Ca2GaTe4 (P21/m)

This crystal was derived from Ba2GaTe4 (P21/m) by replacing Ba by Ca.

We optimised the atoms and lattice with plane-wave r2SCAN in VASP, keeping the symmetry. For comparison we relaxed it with PBEsol (GPAW) and the machine-learned potential PET-OMAD-S.

Computing times, on virtual CPUs of a shared Intel Xeon server
Method | k-points | One run
r2SCAN (VASP) | 5×5×4 | not given
PBEsol (GPAW) | 5×5×4 | 3.5 min on 6 CPUs
PET-OMAD-S | n/a | under 1 s on 1 CPU
One run is the wall time to compute the 14-atom cell from scratch, at fixed geometry with those k-points, plus any analysis of its bands, orbitals and charges, which differs between methods.

The density of states is a broadened average over interpolated bands, and can be 20% or more from the value at the Fermi level itself.

{"space_group": "P21/m (No. 11)", "abc_angstrom": [7.817, 6.555, 8.929], "angles": [90, 106.54, 90], "sites": [["Ga", "2e", 0.2327, 0.25, 0.1812], ["Te", "2e", 0.0722, 0.25, 0.8882], ["Te", "2e", 0.0795, 0.25, 0.3996], ["Te", "4f", 0.4947, 0.0089, 0.7504], ["Ca", "2e", 0.2504, 0.75, 0.4422], ["Ca", "2e", 0.7657, 0.25, 0.0711]]}

Formation energy (eV/atom): r2SCAN gives −1.098, PBEsol gives −0.936, PET-OMAD-S gives −0.945
Volume per atom (Å³): r2SCAN gives 31.32, PBEsol gives 29.34, PET-OMAD-S gives 29.46
Bulk modulus (GPa): PET-OMAD-S gives 32
Density of states within 0.4 eV of E_F (states/eV per atom): r2SCAN gives 0.08, PBEsol gives 0.12

It has no band gap in r2SCAN, and the states at the Fermi level are mainly Te p.

At 0 K, PET-OMAD-S finds no imaginary vibration in a supercell of 28 atoms.